Relaxed structures: AlAs

In AlAs, one As atom in 16 was replaced by C, P or Sn. All runs used one cell of 32 atoms, in which the atoms and the lattice relaxed.

C substituting for As in AlAs (F-43m), 1 in 16, relaxed in r2SCAN (VASP):
{"group": "I-43m", "cell": {"a": 11.2}, "sites": [["Al", "8c", 0.103, 0.103, 0.103], ["Al", "24g", 0.1259, 0.3721, 0.3721], ["As", "6b", 0, 0, 0.5], ["As", "24g", 0.0024, 0.2442, 0.2442], ["C", "2a", 0, 0, 0]]}

C substituting for As in AlAs (F-43m), 1 in 16, relaxed in PBEsol (VASP):
{"group": "I-43m", "cell": {"a": 11.205}, "sites": [["Al", "8c", 0.1027, 0.1027, 0.1027], ["Al", "24g", 0.1261, 0.372, 0.372], ["As", "6b", 0, 0, 0.5], ["As", "24g", 0.0029, 0.2438, 0.2438], ["C", "2a", 0, 0, 0]]}

P substituting for As in AlAs (F-43m), 1 in 16, relaxed in r2SCAN (VASP):
{"group": "I-43m", "cell": {"a": 11.327}, "sites": [["Al", "8c", 0.1219, 0.1219, 0.1219], ["Al", "24g", 0.1251, 0.3745, 0.3745], ["As", "6b", 0, 0, 0.5], ["As", "24g", 0.0001, 0.2491, 0.2491], ["P", "2a", 0, 0, 0]]}

P substituting for As in AlAs (F-43m), 1 in 16, relaxed in PBEsol (VASP):
{"group": "I-43m", "cell": {"a": 11.336}, "sites": [["Al", "8c", 0.1217, 0.1217, 0.1217], ["Al", "24g", 0.1251, 0.3745, 0.3745], ["As", "6b", 0, 0, 0.5], ["As", "24g", 0.0002, 0.249, 0.249], ["P", "2a", 0, 0, 0]]}

Sn substituting for As in AlAs (F-43m), 1 in 16, relaxed in r2SCAN (VASP):
{"group": "I-43m", "cell": {"a": 11.423}, "sites": [["Al", "8c", 0.1317, 0.1317, 0.1317], ["Al", "24g", 0.1237, 0.1237, 0.6251], ["As", "6b", 0, 0, 0.5], ["As", "24g", 0.0002, 0.2524, 0.7476], ["Sn", "2a", 0, 0, 0]]}
